Relaxed structures: GeSi2

In GeSi2, one Si atom in 16 (next to 4 Si) was replaced by Al, P or As. All runs used one cell of 24 atoms, in which the atoms and the lattice relaxed.

GeSi2 (P3m1), relaxed in LDA (GPAW):
{"group": "P3m1", "cell": {"a": 3.877, "c": 9.464}, "sites": [["Ge", "1b", "1/3", "2/3", 0.1684], ["Ge", "1c", "2/3", "1/3", 0.832], ["Si", "1a", 0, 0, 0.2534], ["Si", "1a", 0, 0, 0.5001], ["Si", "1b", "1/3", "2/3", 0.9167], ["Si", "1c", "2/3", "1/3", 0.5794]]}

Al substituting for Si (next to 4 Si) in GeSi2 (P3m1), 1 in 16, spin-polarized, relaxed in r2SCAN (VASP):
{"group": "P3m1", "cell": {"a": 7.813, "c": 9.595}, "sites": [["Al", "1a", 0, 0, 0.5016], ["Ge", "1b", "1/3", "2/3", 0.1726], ["Ge", "1c", "2/3", "1/3", 0.8279], ["Ge", "3d", 0.167, 0.3341, 0.8349], ["Ge", "3d", 0.3363, 0.1682, 0.1673], ["Si", "1a", 0, 0, 0.7532], ["Si", "1b", "1/3", "2/3", 0.4222], ["Si", "1c", "2/3", "1/3", 0.0765], ["Si", "3d", 0.001, 0.5005, 0.7455], ["Si", "3d", 0.1678, 0.3356, 0.0847], ["Si", "3d", 0.3401, 0.17, 0.4168], ["Si", "3d", 0.5007, 0.0015, 0.4994]]}

Al substituting for Si (next to 4 Si) in GeSi2 (P3m1), 1 in 16, spin-polarized, relaxed in PBEsol (Quantum ESPRESSO):
{"group": "P3m1", "cell": {"a": 7.803, "c": 9.581}, "sites": [["Al", "1a", 0, 0, 0.5015], ["Ge", "1b", "1/3", "2/3", 0.173], ["Ge", "1c", "2/3", "1/3", 0.8275], ["Ge", "3d", 0.1671, 0.3341, 0.835], ["Ge", "3d", 0.3364, 0.1682, 0.1673], ["Si", "1a", 0, 0, 0.7531], ["Si", "1b", "1/3", "2/3", 0.4226], ["Si", "1c", "2/3", "1/3", 0.0761], ["Si", "3d", 0.0011, 0.5006, 0.7453], ["Si", "3d", 0.1678, 0.3357, 0.0848], ["Si", "3d", 0.3398, 0.1699, 0.4169], ["Si", "3d", 0.5008, 0.0015, 0.4993]]}

Al substituting for Si (next to 4 Si) in GeSi2 (P3m1), 1 in 16, spin-polarized, relaxed in LDA (GPAW):
{"group": "P3m1", "cell": {"a": 7.767, "c": 9.536}, "sites": [["Al", "1a", 0, 0, 0.5013], ["Ge", "1b", "1/3", "2/3", 0.1731], ["Ge", "1c", "2/3", "1/3", 0.8275], ["Ge", "3d", 0.1671, 0.3341, 0.835], ["Ge", "3d", 0.3364, 0.1682, 0.1674], ["Si", "1a", 0, 0, 0.7528], ["Si", "1b", "1/3", "2/3", 0.4227], ["Si", "1c", "2/3", "1/3", 0.0761], ["Si", "3d", 0.0012, 0.5006, 0.7453], ["Si", "3d", 0.1678, 0.3356, 0.0848], ["Si", "3d", 0.3398, 0.1699, 0.4171], ["Si", "3d", 0.5007, 0.0015, 0.4993]]}

P substituting for Si (next to 4 Si) in GeSi2 (P3m1), 1 in 16, spin-polarized, relaxed in r2SCAN (VASP):
{"group": "P3m1", "cell": {"a": 7.8, "c": 9.429}, "sites": [["Ge", "1b", "1/3", "2/3", 0.1644], ["Ge", "1c", "2/3", "1/3", 0.8345], ["Ge", "3d", 0.1664, 0.3328, 0.8283], ["Ge", "3d", 0.3311, 0.1655, 0.1693], ["P", "1a", 0, 0, 0.497], ["Si", "1a", 0, 0, 0.7419], ["Si", "1b", "1/3", "2/3", 0.4195], ["Si", "1c", "2/3", "1/3", 0.0895], ["Si", "3d", 0.0015, 0.5007, 0.5003], ["Si", "3d", 0.1659, 0.3318, 0.0824], ["Si", "3d", 0.3351, 0.1676, 0.4232], ["Si", "3d", 0.5007, 0.0013, 0.7477]]}

P substituting for Si (next to 4 Si) in GeSi2 (P3m1), 1 in 16, spin-polarized, relaxed in PBEsol (Quantum ESPRESSO):
{"group": "P3m1", "cell": {"a": 7.79, "c": 9.415}, "sites": [["Ge", "1b", "1/3", "2/3", 0.1641], ["Ge", "1c", "2/3", "1/3", 0.8352], ["Ge", "3d", 0.1664, 0.3329, 0.8281], ["Ge", "3d", 0.3307, 0.1653, 0.1693], ["P", "1a", 0, 0, 0.4968], ["Si", "1a", 0, 0, 0.7417], ["Si", "1b", "1/3", "2/3", 0.4194], ["Si", "1c", "2/3", "1/3", 0.0904], ["Si", "3d", 0.0017, 0.5008, 0.5003], ["Si", "3d", 0.1659, 0.3317, 0.0822], ["Si", "3d", 0.3349, 0.1674, 0.4232], ["Si", "3d", 0.5008, 0.0016, 0.7478]]}

P substituting for Si (next to 4 Si) in GeSi2 (P3m1), 1 in 16, spin-polarized, relaxed in LDA (GPAW):
{"group": "P3m1", "cell": {"a": 7.759, "c": 9.366}, "sites": [["Ge", "1b", "1/3", "2/3", 0.1641], ["Ge", "1c", "2/3", "1/3", 0.8349], ["Ge", "3d", 0.1664, 0.3328, 0.8279], ["Ge", "3d", 0.3308, 0.1654, 0.1693], ["P", "1a", 0, 0, 0.4966], ["Si", "1a", 0, 0, 0.7417], ["Si", "1b", "1/3", "2/3", 0.4195], ["Si", "1c", "2/3", "1/3", 0.0903], ["Si", "3d", 0.0018, 0.5009, 0.5001], ["Si", "3d", 0.1659, 0.3317, 0.0823], ["Si", "3d", 0.3349, 0.1674, 0.4235], ["Si", "3d", 0.5007, 0.0015, 0.7477]]}

As substituting for Si (next to 4 Si) in GeSi2 (P3m1), 1 in 16, spin-polarized, relaxed in r2SCAN (VASP):
{"group": "P3m1", "cell": {"a": 7.824, "c": 9.483}, "sites": [["As", "1a", 0, 0, 0.4968], ["Ge", "1b", "1/3", "2/3", 0.1668], ["Ge", "1c", "2/3", "1/3", 0.8318], ["Ge", "3d", 0.1672, 0.3343, 0.8308], ["Ge", "3d", 0.3334, 0.1667, 0.1673], ["Si", "1a", 0, 0, 0.7507], ["Si", "1b", "1/3", "2/3", 0.4204], ["Si", "1c", "2/3", "1/3", 0.0848], ["Si", "3d", 0.0019, 0.5009, 0.5007], ["Si", "3d", 0.1664, 0.3328, 0.0838], ["Si", "3d", 0.3462, 0.1731, 0.4196], ["Si", "3d", 0.5003, 0.0006, 0.7474]]}

As substituting for Si (next to 4 Si) in GeSi2 (P3m1), 1 in 16, spin-polarized, relaxed in LDA (GPAW):
{"group": "P3m1", "cell": {"a": 7.783, "c": 9.41}, "sites": [["As", "1a", 0, 0, 0.4966], ["Ge", "1b", "1/3", "2/3", 0.1663], ["Ge", "1c", "2/3", "1/3", 0.832], ["Ge", "3d", 0.1672, 0.3344, 0.8304], ["Ge", "3d", 0.3331, 0.1665, 0.167], ["Si", "1a", 0, 0, 0.7509], ["Si", "1b", "1/3", "2/3", 0.4201], ["Si", "1c", "2/3", "1/3", 0.0853], ["Si", "3d", 0.0026, 0.5013, 0.5007], ["Si", "3d", 0.1665, 0.333, 0.0838], ["Si", "3d", 0.3454, 0.1727, 0.4199], ["Si", "3d", 0.5004, 0.0009, 0.7477]]}
